Relaxed structures: Zn6SSe5

One point defect at a time was put into Zn6SSe5: Se vacancy (site 1 of 3); Se vacancy (site 3 of 3); O interstitial. The perfect cell has 24 atoms. Its lattice was held, and the atoms relaxed.

Zn6SSe5 (Pmm2), relaxed in HSE06:
{"group": "Pmm2", "cell": {"a": 4.0, "b": 12.002, "c": 5.648}, "sites": [["S", "1a", 0, 0, 0.2502], ["Se", "1d", 0.5, 0.5, 0.7511], ["Se", "2g", 0, 0.3302, 0.2497], ["Se", "2h", 0.5, 0.1625, 0.7494], ["Zn", "1b", 0, 0.5, 0.0037], ["Zn", "1c", 0.5, 0, 0.4816], ["Zn", "2g", 0, 0.1592, 0.0044], ["Zn", "2h", 0.5, 0.3317, 0.5032]]}

Zn6SSe5 (Pmm2), relaxed in r2SCAN+D3(BJ):
{"group": "Pmm2", "cell": {"a": 3.952, "b": 11.867, "c": 5.585}, "sites": [["S", "1a", 0, 0, 0.2505], ["Se", "1d", 0.5, 0.5, 0.751], ["Se", "2g", 0, 0.3301, 0.2495], ["Se", "2h", 0.5, 0.1623, 0.7493], ["Zn", "1b", 0, 0.5, 0.004], ["Zn", "1c", 0.5, 0, 0.4808], ["Zn", "2g", 0, 0.159, 0.0046], ["Zn", "2h", 0.5, 0.3317, 0.5034]]}

A neutral Se vacancy (site 1 of 3) in Zn6SSe5 (Pmm2), 24-atom cell, relaxed in HSE06:
23
Lattice="-4 0 -5.6485 4 0 -5.6485 0 -12.0019 0" pbc="T T T"
S 0.007 -11.979 -9.885
Se 0.035 -8.037 -9.879
Se 0.002 -3.957 -9.921
Zn 2 -3.994 -8.448
Zn 2 -11.432 -8.335
Zn 2 -8.747 -8.293
Se 2 -6.18 -7.15
Se -2 -10.046 -7.126
Se -2 -5.997 -7.082
Se -2 -1.941 -7.089
Se 2 -1.783 -7.138
Zn 0.041 -5.995 -5.69
Zn 3.959 -5.995 -5.69
Zn 0.025 -1.89 -5.661
Zn 3.975 -1.89 -5.661
Zn -3.793 -10.073 -5.478
Zn -0.207 -10.073 -5.478
Se -0.002 -3.957 -4.273
S -0.007 -11.979 -4.237
Se -0.035 -8.037 -4.231
Zn 2 -0.028 -2.989
Zn 2 -7.985 -2.867
Zn 2 -3.975 -2.843

A neutral Se vacancy (site 1 of 3) in Zn6SSe5 (Pmm2), 24-atom cell, relaxed in PBEsol:
23
Lattice="-3.9517 0 -5.5795 3.9517 0 -5.5795 0 -11.8631 0" pbc="T T T"
S 0.018 -11.834 -9.758
Se 0.003 -3.91 -9.8
Se 0.05 -7.946 -9.749
Zn 1.976 -3.953 -8.336
Zn 1.976 -11.288 -8.236
Zn 1.976 -8.667 -8.161
Se -1.976 -9.928 -7.054
Se 1.976 -6.135 -7.069
Se 1.976 -1.756 -7.054
Se -1.976 -5.927 -6.994
Se -1.976 -1.913 -7.001
Zn 0.04 -5.932 -5.613
Zn 3.911 -5.932 -5.613
Zn 0.023 -1.86 -5.585
Zn 3.929 -1.86 -5.585
Zn -3.775 -9.954 -5.443
Zn -0.176 -9.954 -5.443
S -0.018 -11.834 -4.178
Se -0.05 -7.946 -4.169
Se -0.003 -3.91 -4.22
Zn 1.976 -0.024 -2.962
Zn 1.976 -7.891 -2.841
Zn 1.976 -3.927 -2.803

A neutral Se vacancy (site 1 of 3) in Zn6SSe5 (Pmm2), 24-atom cell, relaxed in r2SCAN:
23
Lattice="-3.9716 0 -5.6154 3.9716 0 -5.6154 0 -11.9313 0" pbc="T T T"
Se 0.003 -3.934 -9.863
S 0.012 -11.905 -9.826
Se 0.038 -7.994 -9.822
Zn 1.986 -3.969 -8.392
Zn 1.986 -11.34 -8.279
Zn 1.986 -8.72 -8.239
Se -1.986 -9.987 -7.09
Se 1.986 -6.152 -7.11
Se 1.986 -1.764 -7.096
Se -1.986 -5.962 -7.041
Se -1.986 -1.928 -7.048
Zn 0.04 -5.962 -5.654
Zn 3.931 -5.962 -5.654
Zn 0.024 -1.876 -5.624
Zn 3.948 -1.876 -5.624
Zn -3.774 -10.015 -5.457
Zn -0.198 -10.015 -5.457
S -0.012 -11.905 -4.211
Se -0.038 -7.994 -4.206
Se -0.003 -3.934 -4.248
Zn 1.986 -0.028 -2.976
Zn 1.986 -7.937 -2.852
Zn 1.986 -3.951 -2.825

A neutral Se vacancy (site 1 of 3) in Zn6SSe5 (Pmm2), 24-atom cell, relaxed in r2SCAN+D3(BJ):
23
Lattice="-3.9518 0 -5.5846 3.9518 0 -5.5846 0 -11.8668 0" pbc="T T T"
S 0.021 -11.833 -9.77
Se 0.048 -7.958 -9.765
Se 0.004 -3.913 -9.808
Zn 1.976 -3.951 -8.341
Zn 1.976 -11.278 -8.218
Zn 1.976 -8.658 -8.155
Se -1.976 -9.932 -7.062
Se 1.976 -6.132 -7.068
Se 1.976 -1.753 -7.054
Se -1.976 -5.932 -7.003
Se -1.976 -1.914 -7.01
Zn 0.035 -5.937 -5.614
Zn 3.916 -5.937 -5.614
Zn 0.019 -1.862 -5.588
Zn 3.933 -1.862 -5.588
Zn -3.789 -9.959 -5.465
Zn -0.163 -9.959 -5.465
S -0.021 -11.833 -4.186
Se -0.048 -7.958 -4.18
Se -0.004 -3.913 -4.223
Zn 1.976 -0.025 -2.969
Zn 1.976 -7.895 -2.848
Zn 1.976 -3.929 -2.805

A neutral Se vacancy (site 3 of 3) in Zn6SSe5 (Pmm2), 24-atom cell, relaxed in HSE06:
23
Lattice="-4 0 -5.6485 4 0 -5.6485 0 -12.0019 0" pbc="T T T"
S -0.028 -11.999 -9.884
Se 0 -8.025 -9.839
Se -0.002 -3.972 -9.84
Zn 1.909 -7.464 -8.207
Zn 1.909 -4.528 -8.212
Se -2.027 -10.032 -7.076
Se 1.967 -9.885 -7.084
Se -1.967 -5.998 -7.108
Se 1.967 -2.112 -7.084
Se -2.027 -1.965 -7.076
Zn 0.203 -6.001 -5.848
Zn 3.963 -10.085 -5.643
Zn -0.021 -10.037 -5.597
Zn -0.022 -1.96 -5.597
Zn 3.964 -1.911 -5.643
Zn -3.682 -5.999 -5.421
Se -0.087 -7.916 -4.256
Se -0.086 -4.082 -4.257
S -0.041 -12 -4.237
Zn -2.033 -12.001 -2.875
Zn 1.962 -11.999 -2.929
Zn 1.915 -8.023 -2.865
Zn 1.915 -3.973 -2.864

A neutral Se vacancy (site 3 of 3) in Zn6SSe5 (Pmm2), 24-atom cell, relaxed in PBEsol:
23
Lattice="-3.9517 0 -5.5795 3.9517 0 -5.5795 0 -11.8631 0" pbc="T T T"
S -0.032 -11.86 -9.753
Se -0.01 -7.938 -9.705
Se -0.01 -3.919 -9.704
Zn 1.939 -11.862 -8.413
Zn 1.871 -7.377 -8.099
Zn 1.867 -4.488 -8.093
Se -2.005 -9.912 -6.988
Se 1.939 -9.76 -6.991
Se -1.916 -5.928 -7.017
Se 1.939 -2.099 -6.991
Se -2.006 -1.946 -6.988
Zn 0.343 -5.927 -5.911
Zn 3.918 -9.972 -5.565
Zn 3.917 -1.886 -5.565
Zn -0.032 -9.906 -5.507
Zn -0.032 -1.952 -5.507
Zn -3.603 -5.928 -5.339
S -0.048 -11.86 -4.182
Se -0.102 -7.782 -4.227
Se -0.104 -4.075 -4.225
Zn 1.93 -11.861 -2.89
Zn 1.861 -7.921 -2.829
Zn 1.86 -3.936 -2.83

A neutral Se vacancy (site 3 of 3) in Zn6SSe5 (Pmm2), 24-atom cell, relaxed in r2SCAN:
23
Lattice="-3.9716 0 -5.6154 3.9716 0 -5.6154 0 -11.9313 0" pbc="T T T"
S -0.03 -11.929 -9.823
Se -0.006 -7.979 -9.776
Se -0.006 -3.948 -9.777
Zn 1.951 -11.928 -8.47
Zn 1.882 -4.521 -8.152
Zn 1.877 -7.396 -8.143
Se -1.944 -5.964 -7.067
Se -2.014 -9.972 -7.035
Se 1.952 -9.819 -7.039
Se 1.952 -2.107 -7.039
Se -2.014 -1.955 -7.035
Zn 0.277 -5.966 -5.886
Zn -0.026 -9.97 -5.554
Zn 3.937 -10.027 -5.606
Zn -0.026 -1.957 -5.554
Zn 3.937 -1.899 -5.606
Zn -3.625 -5.964 -5.373
S -0.045 -11.929 -4.212
Se -0.095 -7.849 -4.243
Se -0.093 -4.079 -4.244
Zn 1.944 -11.929 -2.911
Zn 1.884 -7.974 -2.849
Zn 1.885 -3.954 -2.848

A neutral Se vacancy (site 3 of 3) in Zn6SSe5 (Pmm2), 24-atom cell, relaxed in r2SCAN+D3(BJ):
23
Lattice="-3.9518 0 -5.5846 3.9518 0 -5.5846 0 -11.8668 0" pbc="T T T"
S -0.032 -11.864 -9.764
Se -0.009 -7.935 -9.719
Se -0.009 -3.927 -9.718
Zn 1.939 -11.864 -8.42
Zn 1.872 -7.375 -8.097
Zn 1.871 -4.488 -8.095
Se -2.006 -9.916 -6.995
Se 1.939 -9.764 -6.996
Se -1.922 -5.931 -7.025
Se 1.939 -2.098 -6.996
Se -2.006 -1.946 -6.995
Zn 0.342 -5.93 -5.91
Zn 3.919 -9.971 -5.57
Zn 3.919 -1.891 -5.57
Zn -0.034 -9.908 -5.513
Zn -0.034 -1.953 -5.513
Zn -3.612 -5.931 -5.355
S -0.049 -11.864 -4.186
Se -0.1 -7.789 -4.227
Se -0.101 -4.073 -4.226
Zn 1.931 -11.864 -2.892
Zn 1.864 -7.926 -2.833
Zn 1.864 -3.935 -2.833

A neutral O interstitial in Zn6SSe5 (Pmm2), 24-atom cell, relaxed in HSE06:
25
Lattice="-4 0 -5.6485 4 0 -5.6485 0 -12.0019 0" pbc="T T T"
Se 0.125 -7.929 -9.888
O -0.695 -0.694 -9.874
Se -0.068 -4.017 -9.833
S 0.285 -11.387 -9.64
Zn -1.902 -8.038 -8.528
Se -1.87 -10.086 -7.189
Se -1.979 -6.037 -7.067
Se 2.036 -5.967 -7.06
Se 1.883 -1.949 -7.14
Se 2.156 -9.981 -7.014
Se -2.166 -1.996 -6.934
Zn 0.082 -10.069 -5.681
Zn -3.792 -9.873 -5.733
Zn 0.025 -5.997 -5.652
Zn -3.968 -5.961 -5.646
Zn 3.76 -2.054 -5.591
Zn -0.077 -1.918 -5.638
S 0.023 -11.993 -4.302
Se 0.072 -8.034 -4.272
Se -0.011 -3.962 -4.253
Zn -1.797 -11.945 -2.853
Zn -2.021 -3.986 -2.853
Zn 1.856 -0.178 -2.901
Zn -1.894 -7.981 -2.801
Zn 1.939 -3.994 -2.749

A neutral O interstitial in Zn6SSe5 (Pmm2), 24-atom cell, relaxed in PBEsol:
25
Lattice="-3.9517 0 -5.5795 3.9517 0 -5.5795 0 -11.8631 0" pbc="T T T"
Se 0.13 -7.838 -9.761
Se -0.071 -3.971 -9.712
O -0.698 -0.705 -9.742
S 0.256 -11.224 -9.484
Zn -1.879 -7.949 -8.426
Se -1.845 -9.976 -7.104
Se 1.858 -1.917 -7.069
Se -1.955 -5.974 -6.983
Se 2.016 -5.894 -6.976
Se 2.141 -9.867 -6.924
Se -2.141 -1.979 -6.842
Zn -3.731 -9.765 -5.652
Zn 0.086 -9.954 -5.617
Zn -3.918 -5.892 -5.576
Zn 0.028 -5.928 -5.587
Zn -0.069 -1.893 -5.574
Zn 3.71 -2.034 -5.535
S 0.021 -11.852 -4.261
Se 0.073 -7.943 -4.226
Se -0.006 -3.914 -4.208
Zn 1.81 -0.18 -2.854
Zn -1.776 -11.793 -2.837
Zn -1.862 -7.891 -2.761
Zn -1.994 -3.937 -2.825
Zn 1.913 -3.95 -2.712

A neutral O interstitial in Zn6SSe5 (Pmm2), 24-atom cell, relaxed in r2SCAN:
25
Lattice="-3.9716 0 -5.6154 3.9716 0 -5.6154 0 -11.9313 0" pbc="T T T"
Se 0.125 -7.884 -9.828
Se -0.068 -3.997 -9.78
O -0.707 -0.723 -9.82
S 0.274 -11.33 -9.585
Zn -1.888 -7.984 -8.474
Se -1.859 -10.018 -7.139
Se 1.865 -1.937 -7.109
Se 2.141 -9.927 -6.972
Se -1.962 -5.995 -7.026
Se 2.023 -5.932 -7.021
Se -2.145 -1.976 -6.89
Zn -3.768 -9.823 -5.69
Zn 0.082 -10.006 -5.644
Zn 0.028 -5.958 -5.618
Zn -3.939 -5.93 -5.615
Zn 3.734 -2.056 -5.576
Zn -0.07 -1.899 -5.6
S 0.026 -11.915 -4.275
Se 0.073 -7.983 -4.246
Se -0.006 -3.934 -4.228
Zn 1.84 -0.164 -2.875
Zn -1.789 -11.873 -2.845
Zn -1.879 -7.938 -2.781
Zn -2.006 -3.964 -2.842
Zn 1.929 -3.962 -2.731

A neutral O interstitial in Zn6SSe5 (Pmm2), 24-atom cell, relaxed in r2SCAN+D3(BJ):
25
Lattice="-3.9518 0 -5.5846 3.9518 0 -5.5846 0 -11.8668 0" pbc="T T T"
Se 0.128 -7.842 -9.773
O -0.709 -0.724 -9.762
Se -0.071 -3.977 -9.725
S 0.27 -11.268 -9.529
Zn -1.876 -7.94 -8.43
Se -1.846 -9.963 -7.101
Se 1.851 -1.927 -7.074
Se -1.952 -5.963 -6.988
Se 2.014 -5.9 -6.983
Se 2.134 -9.876 -6.932
Se -2.138 -1.964 -6.847
Zn -3.745 -9.77 -5.659
Zn 0.084 -9.951 -5.615
Zn -3.919 -5.898 -5.585
Zn 0.029 -5.925 -5.587
Zn -0.07 -1.887 -5.57
Zn 3.711 -2.047 -5.549
S 0.027 -11.849 -4.254
Se 0.075 -7.94 -4.224
Se -0.005 -3.911 -4.206
Zn 1.826 -0.16 -2.853
Zn -1.778 -11.811 -2.831
Zn -1.865 -7.897 -2.764
Zn -1.996 -3.944 -2.83
Zn 1.918 -3.936 -2.712
